Relaxed structures: GeSc2S4

The Ge and Sc atoms of GeSc2S4 were arranged in different patterns on the sites that they share. All patterns used one cell of 14 atoms with 6 of these sites, and the atoms and the lattice relaxed.

GeSc2S4 (F222), relaxed in r2SCAN (VASP):
{"group": "F222", "cell": {"a": 7.422, "b": 7.424, "c": 10.476}, "sites": [["Ge", "4a", 0, 0, 0], ["S", "8g", 0, 0, 0.2577], ["S", "8h", 0.25, 0.25, 0.0065], ["Sc", "4b", 0, 0, 0.5], ["Sc", "4c", 0.25, 0.25, 0.25]]}

GeSc2S4 (started in F222), relaxed in PBEsol (VASP) (doubtful: it relaxed to a cell whose proportions differ from the given one's by over 8%):
{"group": "I-4m2", "cell": {"a": 5.193, "c": 10.345}, "sites": [["Ge", "2a", 0, 0, 0], ["S", "4e", 0, 0, 0.2568], ["S", "4f", 0, 0.5, 0.0046], ["Sc", "2b", 0, 0, 0.5], ["Sc", "2c", 0, 0.5, 0.25]]}

GeSc2S4 (Fmmm), relaxed in r2SCAN (VASP):
{"group": "Fmmm", "cell": {"a": 7.411, "b": 7.415, "c": 10.249}, "sites": [["Ge", "4a", 0, 0, 0], ["S", "8e", 0.25, 0.25, 0], ["S", "8i", 0, 0, 0.2518], ["Sc", "8f", 0.25, 0.25, 0.25]]}

GeSc2S4 (Fmmm), relaxed in PBEsol (VASP) (doubtful: it relaxed to a cell whose proportions differ from the given one's by over 8%):
{"group": "Fmmm", "cell": {"a": 7.317, "b": 7.327, "c": 10.156}, "sites": [["Ge", "4a", 0, 0, 0], ["S", "8e", 0.25, 0.25, 0], ["S", "8i", 0, 0, 0.2532], ["Sc", "8f", 0.25, 0.25, 0.25]]}

GeSc2S4 (Cccm), relaxed in PBEsol (VASP) (doubtful: it relaxed to a cell whose proportions differ from the given one's by over 8%):
{"group": "Cccm", "cell": {"a": 7.421, "b": 10.369, "c": 7.289}, "sites": [["Ge", "4a", 0, 0, 0.25], ["S", "8h", 0, 0.2549, 0.25], ["S", "8l", 0.244, 0.4938, 0.5], ["Sc", "4b", 0, 0.5, 0.25], ["Sc", "4f", 0.25, 0.25, 0.5]]}

GeSc2S4 (Cmme), unstable to distortion according to a learned potential, relaxed in PBEsol (VASP) (doubtful: it relaxed to a cell whose proportions differ from the given one's by over 8%):
{"group": "Cmme", "cell": {"a": 7.275, "b": 10.322, "c": 7.43}, "sites": [["Ge", "4a", 0.25, 0, 0], ["S", "4e", 0.25, 0.25, 0], ["S", "4f", 0.25, 0.25, 0.5], ["S", "8m", 0, 0.0052, 0.7419], ["Sc", "4b", 0.25, 0, 0.5], ["Sc", "4g", 0, 0.25, 0.7535]]}
